Relaxed structures: CsRbAu2O4

Hydrostatic pressure was applied to CsRbAu2O4. The atoms and the lattice relaxed at each pressure.

CsRbAu2O4 (Amm2), relaxed in HSE06 (our DFT code):
{"group": "Amm2", "cell": {"a": 6.01, "b": 5.072, "c": 12.457}, "sites": [["Au", "2a", 0, 0, 0.5021], ["Au", "2b", 0.5, 0, 0.4984], ["Cs", "2b", 0.5, 0, 0.1951], ["O", "4c", 0.2456, 0, 0.3951], ["O", "4c", 0.2529, 0, 0.6056], ["Rb", "2a", 0, 0, 0.8029]]}

CsRbAu2O4 (Amm2), relaxed in optPBE-vdW (VASP):
{"group": "Amm2", "cell": {"a": 6.144, "b": 4.862, "c": 12.686}, "sites": [["Au", "2a", 0, 0, 0.5026], ["Au", "2b", 0.5, 0, 0.4972], ["Cs", "2b", 0.5, 0, 0.1983], ["O", "4c", 0.244, 0, 0.394], ["O", "4c", 0.2537, 0, 0.606], ["Rb", "2a", 0, 0, 0.8021]]}

CsRbAu2O4 (Amm2), relaxed in AM05 (SIESTA):
{"group": "Amm2", "cell": {"a": 6.097, "b": 5.127, "c": 12.3}, "sites": [["Au", "2a", 0, 0, 0.5026], ["Au", "2b", 0.5, 0, 0.4978], ["Cs", "2b", 0.5, 0, 0.192], ["O", "4c", 0.2451, 0, 0.3921], ["O", "4c", 0.2535, 0, 0.6085], ["Rb", "2a", 0, 0, 0.8065]]}

CsRbAu2O4 (Amm2), at 1 GPa, relaxed in HSE06 (our DFT code):
{"group": "Amm2", "cell": {"a": 5.997, "b": 4.825, "c": 12.504}, "sites": [["Au", "2a", 0, 0, 0.5022], ["Au", "2b", 0.5, 0, 0.4979], ["Cs", "2b", 0.5, 0, 0.1988], ["O", "4c", 0.245, 0, 0.3953], ["O", "4c", 0.2532, 0, 0.6049], ["Rb", "2a", 0, 0, 0.8008]]}

CsRbAu2O4 (Amm2), at 1 GPa, relaxed in PBEsol (our DFT code):
{"group": "Amm2", "cell": {"a": 6.029, "b": 4.735, "c": 12.291}, "sites": [["Au", "2a", 0, 0, 0.5026], ["Au", "2b", 0.5, 0, 0.4974], ["Cs", "2b", 0.5, 0, 0.1988], ["O", "4c", 0.2443, 0, 0.393], ["O", "4c", 0.2537, 0, 0.607], ["Rb", "2a", 0, 0, 0.8012]]}

CsRbAu2O4 (Amm2), at 1 GPa, relaxed in r2SCAN (our DFT code):
{"group": "Amm2", "cell": {"a": 6.037, "b": 4.684, "c": 12.557}, "sites": [["Au", "2a", 0, 0, 0.5024], ["Au", "2b", 0.5, 0, 0.4974], ["Cs", "2b", 0.5, 0, 0.2009], ["O", "4c", 0.2441, 0, 0.3947], ["O", "4c", 0.2534, 0, 0.6051], ["Rb", "2a", 0, 0, 0.7996]]}

CsRbAu2O4 (Amm2), at 2 GPa, relaxed in HSE06 (our DFT code):
{"group": "Amm2", "cell": {"a": 5.989, "b": 4.589, "c": 12.583}, "sites": [["Au", "2a", 0, 0, 0.5021], ["Au", "2b", 0.5, 0, 0.4976], ["Cs", "2b", 0.5, 0, 0.2029], ["O", "4c", 0.2446, 0, 0.3959], ["O", "4c", 0.2532, 0, 0.6039], ["Rb", "2a", 0, 0, 0.7978]]}

CsRbAu2O4 (Amm2), at 2 GPa, relaxed in PBEsol (our DFT code):
{"group": "Amm2", "cell": {"a": 6.026, "b": 4.47, "c": 12.413}, "sites": [["Au", "2a", 0, 0, 0.5025], ["Au", "2b", 0.5, 0, 0.4971], ["Cs", "2b", 0.5, 0, 0.2042], ["O", "4c", 0.244, 0, 0.3941], ["O", "4c", 0.2536, 0, 0.6055], ["Rb", "2a", 0, 0, 0.797]]}

CsRbAu2O4 (Amm2), at 2 GPa, relaxed in r2SCAN (our DFT code):
{"group": "Amm2", "cell": {"a": 6.037, "b": 4.392, "c": 12.708}, "sites": [["Au", "2a", 0, 0, 0.5022], ["Au", "2b", 0.5, 0, 0.4972], ["Cs", "2b", 0.5, 0, 0.207], ["O", "4c", 0.2441, 0, 0.396], ["O", "4c", 0.2531, 0, 0.6034], ["Rb", "2a", 0, 0, 0.7949]]}

CsRbAu2O4 (Amm2), at 3 GPa, relaxed in HSE06 (our DFT code):
{"group": "Amm2", "cell": {"a": 5.986, "b": 4.358, "c": 12.688}, "sites": [["Au", "2a", 0, 0, 0.502], ["Au", "2b", 0.5, 0, 0.4974], ["Cs", "2b", 0.5, 0, 0.2076], ["O", "4c", 0.2445, 0, 0.3967], ["O", "4c", 0.2531, 0, 0.6027], ["Rb", "2a", 0, 0, 0.7941]]}

CsRbAu2O4 (Amm2), at 3 GPa, relaxed in PBEsol (our DFT code):
{"group": "Amm2", "cell": {"a": 6.031, "b": 4.189, "c": 12.569}, "sites": [["Au", "2a", 0, 0, 0.5023], ["Au", "2b", 0.5, 0, 0.497], ["Cs", "2b", 0.5, 0, 0.2102], ["O", "4c", 0.244, 0, 0.3955], ["O", "4c", 0.2533, 0, 0.6038], ["Rb", "2a", 0, 0, 0.7919]]}

CsRbAu2O4 (Amm2), at 3 GPa, relaxed in r2SCAN (our DFT code):
{"group": "Amm2", "cell": {"a": 6.042, "b": 4.118, "c": 12.849}, "sites": [["Au", "2a", 0, 0, 0.502], ["Au", "2b", 0.5, 0, 0.4971], ["Cs", "2b", 0.5, 0, 0.2126], ["O", "4c", 0.2442, 0, 0.3973], ["O", "4c", 0.2527, 0, 0.6018], ["Rb", "2a", 0, 0, 0.79]]}

CsRbAu2O4 (Amm2), at 3 GPa, relaxed in optPBE-vdW (VASP) (doubtful: it relaxed to a cell whose proportions differ from the given one's by over 8%):
{"group": "Amm2", "cell": {"a": 6.146, "b": 4.039, "c": 13.026}, "sites": [["Au", "2a", 0, 0, 0.5022], ["Au", "2b", 0.5, 0, 0.4969], ["Cs", "2b", 0.5, 0, 0.2149], ["O", "4c", 0.2439, 0, 0.3971], ["O", "4c", 0.2528, 0, 0.6019], ["Rb", "2a", 0, 0, 0.788]]}

CsRbAu2O4 (Amm2), at 3 GPa, relaxed in AM05 (SIESTA):
{"group": "Amm2", "cell": {"a": 6.071, "b": 4.403, "c": 12.509}, "sites": [["Au", "2a", 0, 0, 0.5028], ["Au", "2b", 0.5, 0, 0.4966], ["Cs", "2b", 0.5, 0, 0.2053], ["O", "4c", 0.2435, 0, 0.3937], ["O", "4c", 0.2541, 0, 0.6058], ["Rb", "2a", 0, 0, 0.7965]]}
